Relaxed structures: Ag2CuAl2

Films of Ag2CuAl2 with (11-20) faces were cut to different thicknesses. Each has the bulk's composition, and bare surfaces. The in-plane lattice was held at the bulk's, and all atoms relaxed.

Ag2CuAl2 (R3m), relaxed in r2SCAN:
{"group": "R3m", "cell": {"a": 2.859, "c": 32.912}, "sites": [["Ag", "3a", 0, 0, 0.3982], ["Ag", "3a", 0, 0, 0.805], ["Al", "3a", 0, 0, 0.5952], ["Al", "3a", 0, 0, 0.9976], ["Cu", "3a", 0, 0, 0.2039]]}

The (11-20) surface of Ag2CuAl2 (R3m), 4.3 Å film, relaxed in r2SCAN:
15
Lattice="11.0956 0.0112 0 -0.7415 4.8956 0 0 0 15.8526" pbc="T T F"
Al 8.689 0.557 6.542
Ag 4.369 1.603 6.539
Al 10.661 2.286 6.52
Ag 1.47 4.17 6.485
Cu 6.239 3.675 6.745
Cu 6.626 1.174 7.926
Ag 1.885 1.729 7.926
Al 8.331 2.967 7.926
Ag 3.913 4.05 7.926
Al 10.317 4.762 7.926
Cu 6.239 3.675 9.107
Al 8.689 0.557 9.311
Ag 4.369 1.603 9.313
Al 10.661 2.286 9.333
Ag 1.47 4.17 9.367

The (11-20) surface of Ag2CuAl2 (R3m), 4.3 Å film, relaxed in PBEsol:
15
Lattice="10.9937 0.0001 0 -0.7395 4.8829 0 0 0 15.8526" pbc="T T F"
Al 8.602 0.541 6.53
Al 10.583 2.291 6.506
Ag 1.458 4.206 6.502
Ag 4.318 1.565 6.552
Cu 6.167 3.622 6.741
Cu 6.551 1.135 7.926
Ag 1.866 1.768 7.926
Al 8.253 2.94 7.926
Ag 3.871 4.007 7.926
Al 10.232 4.764 7.926
Cu 6.167 3.622 9.111
Al 8.602 0.541 9.322
Ag 4.318 1.565 9.301
Al 10.583 2.291 9.347
Ag 1.458 4.206 9.351

The (11-20) surface of Ag2CuAl2 (R3m), 5.7 Å film, relaxed in r2SCAN:
20
Lattice="11.0956 0.0112 0 -0.7415 4.8956 0 0 0 17.2789" pbc="T T F"
Al 10.686 2.263 6.539
Ag 1.472 4.143 6.485
Al 8.661 0.529 6.562
Ag 4.362 1.7 6.565
Cu 6.245 3.66 6.944
Cu 6.623 1.176 7.833
Ag 1.87 1.698 7.809
Al 8.355 2.937 7.882
Ag 3.897 4.143 7.888
Al 10.324 4.745 7.852
Al 8.725 0.489 9.397
Ag 4.268 1.696 9.391
Al 10.695 2.297 9.427
Cu 6.252 3.624 9.446
Ag 1.499 4.146 9.47
Cu 6.616 1.212 10.335
Al 8.29 2.977 10.717
Ag 3.991 4.147 10.714
Al 10.316 4.71 10.739
Ag 1.843 1.695 10.793

The (11-20) surface of Ag2CuAl2 (R3m), 5.7 Å film, relaxed in PBEsol:
20
Lattice="10.9937 0.0001 0 -0.7395 4.8829 0 0 0 17.2789" pbc="T T F"
Al 8.571 0.514 6.543
Al 10.601 2.285 6.512
Ag 1.463 4.202 6.512
Ag 4.313 1.623 6.589
Cu 6.176 3.604 6.931
Cu 6.555 1.132 7.847
Ag 1.841 1.762 7.818
Al 10.237 4.759 7.848
Al 8.275 2.913 7.883
Ag 3.861 4.063 7.901
Al 8.645 0.472 9.396
Ag 4.231 1.622 9.378
Al 10.607 2.317 9.431
Cu 6.185 3.573 9.432
Ag 1.471 4.203 9.461
Cu 6.546 1.163 10.348
Al 8.201 2.955 10.736
Ag 3.943 4.065 10.69
Ag 1.833 1.761 10.767
Al 10.231 4.726 10.767

The (11-20) surface of Ag2CuAl2 (R3m), 7.1 Å film, relaxed in r2SCAN:
25
Lattice="11.0956 0.0112 0 -0.7415 4.8956 0 0 0 18.7052" pbc="T T F"
Ag 1.455 4.264 6.412
Al 8.595 0.512 6.534
Ag 4.431 1.562 6.535
Al 10.701 2.367 6.491
Cu 6.246 3.61 6.881
Ag 1.901 1.821 7.783
Al 8.339 2.942 7.917
Ag 3.904 4.007 7.88
Al 10.318 4.82 7.882
Cu 6.617 1.119 8.006
Al 8.678 0.445 9.353
Ag 4.306 1.559 9.353
Al 10.72 2.405 9.353
Cu 6.216 3.515 9.353
Ag 1.494 4.285 9.353
Cu 6.617 1.119 10.699
Al 8.339 2.942 10.788
Ag 3.904 4.007 10.826
Al 10.318 4.82 10.824
Ag 1.901 1.821 10.922
Cu 6.246 3.61 11.824
Al 8.595 0.512 12.171
Ag 4.431 1.562 12.17
Al 10.701 2.367 12.214
Ag 1.455 4.264 12.293

The (11-20) surface of Ag2CuAl2 (R3m), 7.1 Å film, relaxed in PBEsol:
25
Lattice="10.9937 0.0001 0 -0.7395 4.8829 0 0 0 18.7052" pbc="T T F"
Al 8.491 0.49 6.506
Al 10.626 2.372 6.45
Ag 1.457 4.29 6.452
Ag 4.368 1.537 6.571
Cu 6.174 3.548 6.882
Ag 1.873 1.847 7.805
Al 8.263 2.911 7.914
Ag 3.867 3.982 7.904
Al 10.233 4.817 7.866
Cu 6.545 1.083 8.011
Al 8.599 0.427 9.353
Ag 4.26 1.543 9.353
Al -0.353 2.407 9.353
Cu 6.155 3.484 9.353
Ag 1.47 4.305 9.353
Cu 6.545 1.083 10.694
Al 8.263 2.911 10.791
Ag 3.867 3.982 10.801
Al 10.233 4.817 10.839
Ag 1.873 1.847 10.9
Cu 6.174 3.548 11.823
Ag 4.368 1.537 12.134
Al 8.491 0.49 12.199
Al 10.626 2.372 12.255
Ag 1.457 4.29 12.253

The (11-20) surface of Ag2CuAl2 (R3m), 8.6 Å film, relaxed in r2SCAN:
30
Lattice="11.0956 0.0112 0 -0.7415 4.8956 0 0 0 20.1315" pbc="T T F"
Ag 1.463 4.298 6.439
Al 8.65 0.474 6.637
Ag 4.429 1.561 6.566
Al 10.66 2.415 6.56
Cu 6.249 3.605 6.992
Ag 1.89 1.864 7.771
Al 8.351 2.899 7.934
Ag 3.899 4.007 7.886
Al 10.304 4.871 7.864
Cu 6.627 1.092 8.037
Al 8.698 0.418 9.384
Ag 4.312 1.557 9.365
Al 10.674 2.421 9.371
Ag 1.483 4.334 9.368
Cu 6.241 3.451 9.48
Cu 6.612 1.003 10.651
Al 8.327 2.866 10.748
Ag 1.854 1.886 10.763
Ag 3.941 4.004 10.766
Al 10.303 4.869 10.76
Cu 6.256 3.539 12.094
Al 8.722 0.451 12.198
Ag 4.27 1.559 12.246
Al 10.675 2.423 12.267
Ag 1.519 4.311 12.361
Cu 6.619 1.158 13.14
Al 8.279 2.922 13.494
Ag 4.058 4.009 13.566
Al 10.289 4.863 13.571
Ag 1.834 1.85 13.693

The (11-20) surface of Ag2CuAl2 (R3m), 8.6 Å film, relaxed in PBEsol:
30
Lattice="10.9937 0.0001 0 -0.7395 4.8829 0 0 0 20.1315" pbc="T T F"
Al 10.578 2.421 6.52
Ag 1.47 4.317 6.476
Al 8.559 0.45 6.608
Ag 4.368 1.539 6.604
Cu 6.173 3.555 6.989
Ag 1.861 1.885 7.795
Al 10.222 4.863 7.837
Al 8.273 2.869 7.923
Ag 3.861 3.983 7.917
Cu 6.553 1.055 8.037
Al 8.617 0.398 9.374
Ag 4.266 1.539 9.375
Al 10.592 2.422 9.36
Ag 1.459 4.349 9.374
Cu 6.176 3.42 9.48
Cu 6.545 0.978 10.651
Ag 1.829 1.907 10.758
Al 8.247 2.84 10.757
Ag 3.896 3.981 10.757
Al 10.222 4.864 10.771
Cu 6.184 3.496 12.094
Al 8.642 0.427 12.209
Ag 4.231 1.541 12.215
Al 10.591 2.422 12.294
Ag 1.491 4.327 12.337
Cu 6.543 1.113 13.142
Al 8.189 2.891 13.524
Ag 3.998 3.981 13.528
Al 10.208 4.862 13.611
Ag 1.839 1.875 13.656
